Computed properties of Li3AgHg2Si2Se8 (P1)

This crystal was built from Cu2HgSiSe4 (Pmn21) by replacing Cu by Li, then replacing 25% of the Li by Ag in an ordered pattern.

How was it computed?
The geometry is from PBEsol (VASP, 520 eV cutoff). Single-point runs followed with the hybrid HSE06 (VASP). Values from the machine-learned potential PET-MAD-S 1.6 follow a separate relaxation.

Computing times, on virtual CPUs of a shared AMD EPYC server
Method | k-points | One run
PBEsol (VASP) | 3×4×4 | 5 min on 2 CPUs
r2SCAN (VASP) | 3×4×4 | 6.3 min on 4 CPUs
HSE06 (VASP) | 2×2×2 | 2.9 min on 16 CPUs
PET-MAD-S 1.6 | n/a | under 1 s on 1 CPU
One run is the wall time to compute the 16-atom cell from scratch, at fixed geometry with those k-points, plus any analysis of its bands, orbitals and charges, which differs between methods.

Spin-orbit coupling is left out of the properties listed below, though the crystal holds Hg.

Where are the atoms?
The crystal is triclinic (P1). Its primitive cell in POSCAR format:
Li3AgHg2Si2Se8
1.0
8.0239 -0.0101 -0.0032
-0.0089 7.1262 -0.0019
-0.0027 -0.0018 6.7445
Si Ag Li Se Hg
2 1 3 8 2
Direct
0 0.6745 0.5072
0.5009 0.3244 0.0088
0.2527 0.8239 0.9926
0.2441 0.1807 0.5039
0.744 0.8287 0.9973
0.753 0.1767 0.5015
0.9903 0.6916 0.1683
0.4994 0.3024 0.6702
0.9983 0.3704 0.6103
0.5067 0.6291 0.1112
0.2318 0.836 0.6113
0.2718 0.1688 0.1291
0.7752 0.837 0.6259
0.7259 0.1627 0.1272
0.9992 0.3545 0.0056
0.5067 0.6386 0.5071

What does the calculation predict?
Property | PBEsol | HSE06 | PET-MAD-S 1.6
Band gap (eV) | 0.82 | 1.85 | n/a
Formation energy (eV/atom) | −0.595 | n/a | −0.717
Volume per atom (Å³) | 24.10 | n/a | 24.66
Bulk modulus (GPa) | n/a | n/a | 38

In PBEsol the gap is direct; the valence edge is mainly Se p and Ag d; the conduction edge is mainly Hg s, Se s and Se p.

What is known of its stability?
At 0 K, PET-MAD-S 1.6 finds no imaginary vibration at the zone centre.